In2Al2SeTe3 (P3m1)

In2Al2SeTe3 was derived from In2Ga2SeTe3 (P3m1; itself made from GaTe by substitution) by replacing Ga by Al.

How was it computed?
Our DFT code relaxed the cell in r2SCAN+rVV10, with our DFT code's soft PAW datasets, plane waves to 500 eV, Gaussian smearing of 0.1 eV. That geometry also served for the hybrid HSE06 (our DFT code) and r2SCAN+SOC (VASP). A copy was also relaxed with rVV10 (our DFT code).

Computing times, on virtual CPUs of a shared AMD EPYC server
Method | k-points | One run
r2SCAN+rVV10 (our DFT code) | 10×10×2 | 97 s on 1 CPU
rVV10 (our DFT code) | 10×10×2 | 68 s on 1 CPU
r2SCAN (our DFT code) | 10×10×2 | 53 s on 1 CPU
r2SCAN+SOC (VASP) | 10×10×2 | not given
HISS (our DFT code) | 6×6×1 | 60 s on 2 CPUs
HSE06 (our DFT code) | 10×10×2 | 2.6 min on 8 CPUs
HSE06 (VASP) | 6×6×1 | not given
One run is the wall time to compute the 8-atom cell from scratch, at fixed geometry with those k-points, plus any analysis of its bands, orbitals and charges, which differs between methods.

What does the calculation predict?
Property | r2SCAN+rVV10 | HSE06 | rVV10 | r2SCAN+SOC
Band gap (eV) | 0.83 | 1.08 | 0.28 | 0.68
Formation energy (eV/atom) | −0.481 | n/a | −0.368 | n/a
Volume per atom (Å³) | 31.70 | n/a | 32.80 | n/a
Harmonic-mean electron mass (m_e) | 0.195 | 0.194 | n/a | n/a
Highest TO phonon at Γ (cm⁻¹) | 366 | n/a | 344 | n/a

The hybrid HISS in our DFT code disagrees on the band gap, giving 1.36 eV.

What is known of its stability?
At 0 K, r2SCAN+rVV10 finds no imaginary vibration at the zone centre.

Where are the atoms?
The crystal is trigonal (P3m1). Its primitive cell in extended XYZ format, in Å:
8
Lattice="4.1031 0 0 -2.0516 3.5534 0 0 0 17.3949" pbc="T T T"
Al 0 2.369 2.867
Al 2.052 1.184 14.598
Se 0 2.369 15.571
In 2.052 1.184 11.945
In 0 2.369 5.519
Te 2.052 1.184 7.016
Te 2.052 1.184 1.613
Te 0 2.369 10.452